Rb2K2SrCa3Sb4 (Fmm2)

This crystal was modelled from RbKCa2Sb2 (P4mm) by replacing 25% of the Ca by Sr in an ordered pattern.

We optimised the atoms and lattice with plane-wave r2SCAN in our DFT code, keeping the symmetry. We then ran the hybrid DD-r2SCANH+SOC (our DFT code) on the result. For comparison we relaxed it with PBEsol (our DFT code).

Computing times, on virtual CPUs of a shared AMD EPYC server
Method | k-points | One run
r2SCAN (our DFT code) | 4×4×4 | 2.2 min on 1 CPU
PBEsol (our DFT code) | 4×4×4 | 94 s on 1 CPU
r2SCAN+D3(BJ) (our DFT code) | 4×4×4 | 84 s on 1 CPU
HSE06 (VASP) | 2×2×2 | not given
DD-r2SCANH+SOC (our DFT code) | 2×2×2 | 4.5 min on 6 CPUs
One run is the wall time to compute the 12-atom cell from scratch, at fixed geometry with those k-points, plus any analysis of its bands, orbitals and charges, which differs between methods. One run of DD-r2SCANH+SOC (our DFT code) leaves out the run for its permittivity.

DD-r2SCANH is a dielectric-dependent global hybrid on r2SCAN, whose share of exact exchange is 1/ε∞. By the cell's electronic permittivity in r2SCAN, 1/ε∞ is 18.4%.

The crystal is orthorhombic (Fmm2). Its primitive cell in POSCAR format:
Rb2K2SrCa3Sb4
1.0
-5.4462 5.4408 0
-5.4462 -5.4408 0
5.4462 0 8.3932
K Sr Ca Rb Sb
2 1 3 2 4
Direct
0.1481 0.617 0.2652
0.617 0.1481 0.2652
0.0657 0.0657 0.6314
0.5687 0.5687 0.6375
0.5673 0.0673 0.6346
0.0673 0.5673 0.6346
0.9926 0.9926 0.0023
0.5097 0.5097 0.0023
0.226 0.226 0.4357
0.7097 0.7097 0.4357
0.423 0.9132 0.8362
0.9132 0.423 0.8362

Property | Method and value
Band gap (eV) | r2SCAN gives 1.91, PBEsol gives 1.47, DD-r2SCANH+SOC gives 2.61
Formation energy (eV/atom) | r2SCAN gives −0.980, PBEsol gives −0.788
Volume per atom (Å³) | r2SCAN gives 41.45, PBEsol gives 40.02
Mean static permittivity | PBEsol gives 13.5
Bulk modulus (GPa) | PBEsol gives 18
Long-wavelength refractive index | r2SCAN gives 2.33, PBEsol gives 2.50

In r2SCAN the gap is nearly direct in this ordered cell; the valence edge is mainly Sb p.

At 0 K, r2SCAN finds no imaginary vibration at the zone centre. Its r2SCAN energy of mixing from RbKCa2Sb2 and RbKSr2Sb2 in the P4mm structure is +5 meV/atom.